Relaxed structures: KTlI2

In KTlI2, every I atom was replaced by Cl or Br. Each began in the structure of KTlI2, and the atoms and the lattice relaxed within its symmetry.

KTlI2 (R-3m), relaxed in LDA (GPAW):
{"group": "R-3m", "cell": {"a": 4.789, "c": 23.672}, "sites": [["I", "6c", 0, 0, 0.2497], ["K", "3a", 0, 0, 0], ["Tl", "3b", 0, 0, 0.5]]}

KTlI2 (R-3m), relaxed in MS2 (VASP):
{"group": "R-3m", "cell": {"a": 4.987, "c": 24.513}, "sites": [["I", "6c", 0, 0, 0.2494], ["K", "3a", 0, 0, 0], ["Tl", "3b", 0, 0, 0.5]]}

KTlI2 (R-3m), relaxed in SOGGA11-X (VASP):
{"group": "R-3m", "cell": {"a": 5.043, "c": 25.029}, "sites": [["I", "6c", 0, 0, 0.2523], ["K", "3a", 0, 0, 0], ["Tl", "3b", 0, 0, 0.5]]}

KTlCl2 (R-3m), relaxed in HSE06 (VASP):
{"group": "R-3m", "cell": {"a": 4.542, "c": 22.362}, "sites": [["Cl", "6c", 0, 0, 0.253], ["K", "3a", 0, 0, 0], ["Tl", "3b", 0, 0, 0.5]]}

KTlCl2 (R-3m), relaxed in PBEsol (VASP):
{"group": "R-3m", "cell": {"a": 4.442, "c": 21.881}, "sites": [["Cl", "6c", 0, 0, 0.2524], ["K", "3a", 0, 0, 0], ["Tl", "3b", 0, 0, 0.5]]}

KTlCl2 (R-3m), relaxed in N12 (VASP):
{"group": "R-3m", "cell": {"a": 4.501, "c": 22.133}, "sites": [["Cl", "6c", 0, 0, 0.2533], ["K", "3a", 0, 0, 0], ["Tl", "3b", 0, 0, 0.5]]}

KTlCl2 (R-3m), relaxed in LDA (GPAW):
{"group": "R-3m", "cell": {"a": 4.322, "c": 21.405}, "sites": [["Cl", "6c", 0, 0, 0.2532], ["K", "3a", 0, 0, 0], ["Tl", "3b", 0, 0, 0.5]]}

KTlCl2 (R-3m), relaxed in MS2 (VASP):
{"group": "R-3m", "cell": {"a": 4.49, "c": 22.146}, "sites": [["Cl", "6c", 0, 0, 0.2527], ["K", "3a", 0, 0, 0], ["Tl", "3b", 0, 0, 0.5]]}

KTlBr2 (R-3m), relaxed in PBEsol (VASP):
{"group": "R-3m", "cell": {"a": 4.636, "c": 22.807}, "sites": [["Br", "6c", 0, 0, 0.2511], ["K", "3a", 0, 0, 0], ["Tl", "3b", 0, 0, 0.5]]}

KTlBr2 (R-3m), relaxed in r2SCAN (VASP):
{"group": "R-3m", "cell": {"a": 4.689, "c": 23.182}, "sites": [["Br", "6c", 0, 0, 0.2521], ["K", "3a", 0, 0, 0], ["Tl", "3b", 0, 0, 0.5]]}

KTlBr2 (R-3m), relaxed in N12 (VASP):
{"group": "R-3m", "cell": {"a": 4.711, "c": 23.098}, "sites": [["Br", "6c", 0, 0, 0.2516], ["K", "3a", 0, 0, 0], ["Tl", "3b", 0, 0, 0.5]]}

KTlBr2 (R-3m), relaxed in LDA (GPAW):
{"group": "R-3m", "cell": {"a": 4.514, "c": 22.312}, "sites": [["Br", "6c", 0, 0, 0.2518], ["K", "3a", 0, 0, 0], ["Tl", "3b", 0, 0, 0.5]]}

KTlBr2 (R-3m), relaxed in MS2 (VASP):
{"group": "R-3m", "cell": {"a": 4.692, "c": 23.092}, "sites": [["Br", "6c", 0, 0, 0.2515], ["K", "3a", 0, 0, 0], ["Tl", "3b", 0, 0, 0.5]]}

KTlBr2 (R-3m), relaxed in SOGGA11-X (VASP):
{"group": "R-3m", "cell": {"a": 4.73, "c": 23.407}, "sites": [["Br", "6c", 0, 0, 0.2539], ["K", "3a", 0, 0, 0], ["Tl", "3b", 0, 0, 0.5]]}

KTlBr2 (R-3m), held on the lattice of KTlI2, relaxed in HSE06 (VASP):
{"group": "R-3m", "cell": {"a": 5.041, "c": 24.783}, "sites": [["Br", "6c", 0, 0, 0.2505], ["K", "3a", 0, 0, 0], ["Tl", "3b", 0, 0, 0.5]]}

KTlBr2 (R-3m), held on the lattice of KTlI2, relaxed in PBEsol (VASP):
{"group": "R-3m", "cell": {"a": 4.916, "c": 24.191}, "sites": [["Br", "6c", 0, 0, 0.249], ["K", "3a", 0, 0, 0], ["Tl", "3b", 0, 0, 0.5]]}

KTlBr2 (R-3m), held on the lattice of KTlI2, relaxed in r2SCAN (VASP):
{"group": "R-3m", "cell": {"a": 4.999, "c": 24.63}, "sites": [["Br", "6c", 0, 0, 0.2503], ["K", "3a", 0, 0, 0], ["Tl", "3b", 0, 0, 0.5]]}

KTlBr2 (R-3m), held on the lattice of KTlI2, relaxed in N12 (VASP):
{"group": "R-3m", "cell": {"a": 5.011, "c": 24.596}, "sites": [["Br", "6c", 0, 0, 0.25], ["K", "3a", 0, 0, 0], ["Tl", "3b", 0, 0, 0.5]]}

KTlBr2 (R-3m), held on the lattice of KTlI2, relaxed in LDA (GPAW):
{"group": "R-3m", "cell": {"a": 4.789, "c": 23.674}, "sites": [["Br", "6c", 0, 0, 0.2495], ["K", "3a", 0, 0, 0], ["Tl", "3b", 0, 0, 0.5]]}

KTlBr2 (R-3m), held on the lattice of KTlI2, relaxed in MS2 (VASP):
{"group": "R-3m", "cell": {"a": 4.986, "c": 24.512}, "sites": [["Br", "6c", 0, 0, 0.2498], ["K", "3a", 0, 0, 0], ["Tl", "3b", 0, 0, 0.5]]}
